Relaxed structures: KLi2P

In KLi2P, every P atom was replaced by As or Sb. Each began in the structure of KLi2P, and the atoms and the lattice relaxed within its symmetry.

KLi2P (R3m), relaxed in B3LYP (VASP):
{"group": "R3m", "cell": {"a": 4.35, "c": 17.594}, "sites": [["K", "3a", 0, 0, 0.0004], ["Li", "3a", 0, 0, 0.1694], ["Li", "3a", 0, 0, 0.4805], ["P", "3a", 0, 0, 0.8125]]}

KLi2P (R3m), relaxed in HSE06 (VASP):
{"group": "R3m", "cell": {"a": 4.328, "c": 17.404}, "sites": [["K", "3a", 0, 0, 0.9993], ["Li", "3a", 0, 0, 0.5203], ["Li", "3a", 0, 0, 0.8293], ["P", "3a", 0, 0, 0.1883]]}

KLi2P (R3m), relaxed in LDA (SIESTA):
{"group": "R3m", "cell": {"a": 4.293, "c": 16.793}, "sites": [["K", "3a", 0, 0, 0.0003], ["Li", "3a", 0, 0, 0.1749], ["Li", "3a", 0, 0, 0.4774], ["P", "3a", 0, 0, 0.8102]]}

KLi2As (R3m), relaxed in B3LYP (VASP):
{"group": "R3m", "cell": {"a": 4.483, "c": 17.929}, "sites": [["As", "3a", 0, 0, 0.1882], ["K", "3a", 0, 0, 0.9993], ["Li", "3a", 0, 0, 0.5197], ["Li", "3a", 0, 0, 0.8299]]}

KLi2As (R3m), relaxed in HSE06 (VASP):
{"group": "R3m", "cell": {"a": 4.456, "c": 17.715}, "sites": [["As", "3a", 0, 0, 0.189], ["K", "3a", 0, 0, 0.9992], ["Li", "3a", 0, 0, 0.5204], ["Li", "3a", 0, 0, 0.8285]]}

KLi2As (R3m), relaxed in LDA (SIESTA):
{"group": "R3m", "cell": {"a": 4.406, "c": 17.058}, "sites": [["As", "3a", 0, 0, 0.1906], ["K", "3a", 0, 0, 0.9995], ["Li", "3a", 0, 0, 0.5224], ["Li", "3a", 0, 0, 0.8247]]}

KLi2Sb (R3m), relaxed in PBEsol (Quantum ESPRESSO):
{"group": "R3m", "cell": {"a": 4.746, "c": 18.09}, "sites": [["K", "3a", 0, 0, 0.9988], ["Li", "3a", 0, 0, 0.5203], ["Li", "3a", 0, 0, 0.8258], ["Sb", "3a", 0, 0, 0.1923]]}

KLi2Sb (R3m), relaxed in B3LYP (VASP):
{"group": "R3m", "cell": {"a": 4.814, "c": 18.662}, "sites": [["K", "3a", 0, 0, 0.0015], ["Li", "3a", 0, 0, 0.1709], ["Li", "3a", 0, 0, 0.4805], ["Sb", "3a", 0, 0, 0.8099]]}

KLi2Sb (R3m), relaxed in HSE06 (VASP):
{"group": "R3m", "cell": {"a": 4.78, "c": 18.429}, "sites": [["K", "3a", 0, 0, 0.9985], ["Li", "3a", 0, 0, 0.5201], ["Li", "3a", 0, 0, 0.8275], ["Sb", "3a", 0, 0, 0.1911]]}

KLi2Sb (R3m), relaxed in LDA (SIESTA):
{"group": "R3m", "cell": {"a": 4.71, "c": 17.666}, "sites": [["K", "3a", 0, 0, 0.9989], ["Li", "3a", 0, 0, 0.5212], ["Li", "3a", 0, 0, 0.8241], ["Sb", "3a", 0, 0, 0.1931]]}

KLi2As (R3m), held on the lattice of KLi2P, relaxed in r2SCAN (VASP):
{"group": "R3m", "cell": {"a": 4.332, "c": 17.368}, "sites": [["As", "3a", 0, 0, 0.1898], ["K", "3a", 0, 0, 0.9991], ["Li", "3a", 0, 0, 0.5219], ["Li", "3a", 0, 0, 0.8264]]}

KLi2As (R3m), held on the lattice of KLi2P, relaxed in PBEsol (Quantum ESPRESSO):
{"group": "R3m", "cell": {"a": 4.313, "c": 17.174}, "sites": [["As", "3a", 0, 0, 0.8093], ["K", "3a", 0, 0, 0.0007], ["Li", "3a", 0, 0, 0.175], ["Li", "3a", 0, 0, 0.4778]]}

KLi2As (R3m), held on the lattice of KLi2P, relaxed in B3LYP (VASP):
{"group": "R3m", "cell": {"a": 4.35, "c": 17.596}, "sites": [["As", "3a", 0, 0, 0.8111], ["K", "3a", 0, 0, 0.0006], ["Li", "3a", 0, 0, 0.1718], ["Li", "3a", 0, 0, 0.4793]]}

KLi2As (R3m), held on the lattice of KLi2P, relaxed in HSE06 (VASP):
{"group": "R3m", "cell": {"a": 4.328, "c": 17.402}, "sites": [["As", "3a", 0, 0, 0.8102], ["K", "3a", 0, 0, 0.0007], ["Li", "3a", 0, 0, 0.1732], ["Li", "3a", 0, 0, 0.4787]]}

KLi2As (R3m), held on the lattice of KLi2P, relaxed in LDA (SIESTA):
{"group": "R3m", "cell": {"a": 4.294, "c": 16.794}, "sites": [["As", "3a", 0, 0, 0.8086], ["K", "3a", 0, 0, 0.0004], ["Li", "3a", 0, 0, 0.1772], ["Li", "3a", 0, 0, 0.4765]]}
